Relaxed structures: Ni3Sn

In Ni3Sn, every Sn atom was replaced by Pd or Au. Each began in the structure of Ni3Sn, and the atoms and the lattice relaxed within its symmetry.

Ni3Pd (Fm-3m), spin-polarized, unstable to distortion according to a learned potential, relaxed in PBEsol (VASP):
{"group": "Fm-3m", "cell": {"a": 5.707}, "sites": [["Ni", "4b", 0, 0, 0.5], ["Ni", "8c", 0.25, 0.25, 0.25], ["Pd", "4a", 0, 0, 0]]}

Ni3Au (Fm-3m), spin-polarized, unstable to distortion according to a learned potential, relaxed in PBE (Quantum ESPRESSO):
{"group": "Fm-3m", "cell": {"a": 5.889}, "sites": [["Au", "4a", 0, 0, 0], ["Ni", "4b", 0, 0, 0.5], ["Ni", "8c", 0.25, 0.25, 0.25]]}

Ni3Au (Fm-3m), spin-polarized, unstable to distortion according to a learned potential, relaxed in PBEsol (VASP):
{"group": "Fm-3m", "cell": {"a": 5.791}, "sites": [["Au", "4a", 0, 0, 0], ["Ni", "4b", 0, 0, 0.5], ["Ni", "8c", 0.25, 0.25, 0.25]]}
